Relaxed structures: AuSn

One point defect at a time was put into AuSn: Sn vacancy; Au vacancy. The perfect cell has 32 atoms. Its lattice was held, and the atoms relaxed.

A neutral Sn vacancy in AuSn (P63/mmc), 32-atom cell, relaxed in PBEsol (VASP):
{"group": "P-6m2", "cell": {"a": 8.672, "c": 11.077}, "sites": [["Au", "2i", "2/3", "1/3", 0.1246], ["Au", "2i", "2/3", "1/3", 0.3726], ["Au", "6n", 0.1638, 0.3277, 0.3748], ["Au", "6n", 0.1704, 0.3408, 0.1236], ["Sn", "1b", 0, 0, 0.5], ["Sn", "2h", "1/3", "2/3", 0.2603], ["Sn", "3j", 0.5002, 0.0003, 0], ["Sn", "3k", 0.5012, 0.0024, 0.5], ["Sn", "6n", 0.3291, 0.1645, 0.243]]}

A neutral Au vacancy in AuSn (P63/mmc), 32-atom cell, relaxed in PBEsol (VASP):
{"group": "P-3m1", "cell": {"a": 8.672, "c": 11.077}, "sites": [["Au", "1b", 0, 0, 0.5], ["Au", "2c", 0, 0, 0.2354], ["Au", "3e", 0, 0.5, 0], ["Au", "3f", 0, 0.5, 0.5], ["Au", "6i", 0.0074, 0.5037, 0.7502], ["Sn", "2d", "1/3", "2/3", 0.1305], ["Sn", "2d", "1/3", "2/3", 0.6263], ["Sn", "6i", 0.162, 0.324, 0.8812], ["Sn", "6i", 0.1644, 0.3287, 0.3733]]}
